Relaxed structures: ZrAl2

Films of ZrAl2 with (10-10) faces were cut to different thicknesses. Each has the bulk's composition, and bare surfaces. The in-plane lattice was held at the bulk's, and all atoms relaxed.

The (10-10) surface of ZrAl2 (P63/mmc), 4.6 Å film, relaxed in PBE (Quantum ESPRESSO):
12
Lattice="5.2881 0 0 0 8.7737 0 0 0 16.1292" pbc="T T F"
Al 2.644 2.193 6.382
Zr 0 0.605 6.736
Zr 0 3.782 6.736
Al 1.26 6.58 7.231
Al 4.029 6.58 7.231
Al 2.644 0 8.065
Al 2.644 4.387 8.065
Al 1.26 2.193 8.898
Al 4.029 2.193 8.898
Zr 0 4.991 9.393
Zr 0 8.169 9.393
Al 2.644 6.58 9.747

The (10-10) surface of ZrAl2 (P63/mmc), 9.2 Å film, relaxed in PBE (Quantum ESPRESSO):
24
Lattice="5.2881 0 0 0 8.7737 0 0 0 20.7122" pbc="T T F"
Al 2.644 2.193 6.314
Zr 0 0.647 6.697
Zr 0 3.74 6.697
Al 1.243 6.58 7.238
Al 4.045 6.58 7.238
Al 2.644 0.001 8.034
Al 2.644 4.385 8.034
Al 1.291 2.193 8.85
Al 3.997 2.193 8.85
Zr 0 4.956 9.551
Al 2.644 6.58 9.595
Zr 0 8.204 9.551
Al 0 2.193 11.117
Zr 2.644 0.569 11.161
Zr 2.644 3.817 11.161
Al 1.353 6.58 11.863
Al 3.935 6.58 11.863
Al 0 4.388 12.679
Al 0 8.772 12.679
Al 1.401 2.193 13.475
Al 3.887 2.193 13.475
Zr 2.644 5.034 14.015
Zr 2.644 8.127 14.015
Al 0 6.58 14.398

The (10-10) surface of ZrAl2 (P63/mmc), 13.7 Å film, relaxed in PBE (Quantum ESPRESSO):
36
Lattice="5.2881 0 0 0 8.7737 0 0 0 25.2953" pbc="T T F"
Al 2.644 2.193 6.308
Zr 0 0.654 6.698
Zr 0 3.732 6.698
Al 1.243 6.58 7.235
Al 4.045 6.58 7.235
Al 2.644 4.389 8.039
Al 2.644 8.772 8.039
Al 1.297 2.193 8.84
Al 3.992 2.193 8.84
Zr 0 4.949 9.564
Al 2.644 6.58 9.592
Zr 0 8.211 9.564
Zr 2.644 0.58 11.137
Al 0 2.193 11.086
Zr 2.644 3.807 11.137
Al 1.357 6.58 11.847
Al 3.931 6.58 11.847
Al 0 0 12.648
Al 0 4.387 12.648
Al 1.357 2.193 13.448
Al 3.931 2.193 13.448
Zr 2.644 4.966 14.158
Al 0 6.58 14.209
Zr 2.644 8.194 14.158
Zr 0 0.562 15.732
Al 2.644 2.193 15.703
Zr 0 3.825 15.732
Al 1.297 6.58 16.455
Al 3.992 6.58 16.455
Al 2.644 0.002 17.256
Al 2.644 4.385 17.256
Al 1.243 2.193 18.06
Al 4.045 2.193 18.06
Zr 0 5.041 18.597
Zr 0 8.119 18.597
Al 2.644 6.58 18.987
